Relaxed structures: Na3ClI2

Biaxial strain was applied to Na3ClI2 in the (0001) plane. Positive strain is tensile. Indices refer to the conventional cell of the ordered crystal (P-3m1). The atoms and the rest of the lattice relaxed, so that the only stress is the imposed one.

Na3ClI2 (P-3m1), -1.5% biaxial strain in the (0001) plane, relaxed in PBE (VASP):
{"group": "P-3m1", "cell": {"a": 4.353, "c": 10.974}, "sites": [["Cl", "1a", 0, 0, 0], ["I", "2d", "1/3", "2/3", 0.3206], ["Na", "1b", 0, 0, 0.5], ["Na", "2d", "1/3", "2/3", 0.8591]]}

Na3ClI2 (P-3m1), +1.5% biaxial strain in the (0001) plane, relaxed in PBE (VASP):
{"group": "P-3m1", "cell": {"a": 4.486, "c": 10.705}, "sites": [["Cl", "1a", 0, 0, 0], ["I", "2d", "1/3", "2/3", 0.3205], ["Na", "1b", 0, 0, 0.5], ["Na", "2d", "1/3", "2/3", 0.8589]]}

Na3ClI2 (P-3m1), +3% biaxial strain in the (0001) plane, relaxed in PBE (VASP):
{"group": "P-3m1", "cell": {"a": 4.552, "c": 10.561}, "sites": [["Cl", "1a", 0, 0, 0], ["I", "2d", "1/3", "2/3", 0.3204], ["Na", "1b", 0, 0, 0.5], ["Na", "2d", "1/3", "2/3", 0.8588]]}

Na3ClI2 (P-3m1), +3% biaxial strain in the (0001) plane, other dimensions held, relaxed in PBE (VASP):
{"group": "P-3m1", "cell": {"a": 4.552, "c": 10.836}, "sites": [["Cl", "1a", 0, 0, 0], ["I", "2d", "1/3", "2/3", 0.3207], ["Na", "1b", 0, 0, 0.5], ["Na", "2d", "1/3", "2/3", 0.8582]]}
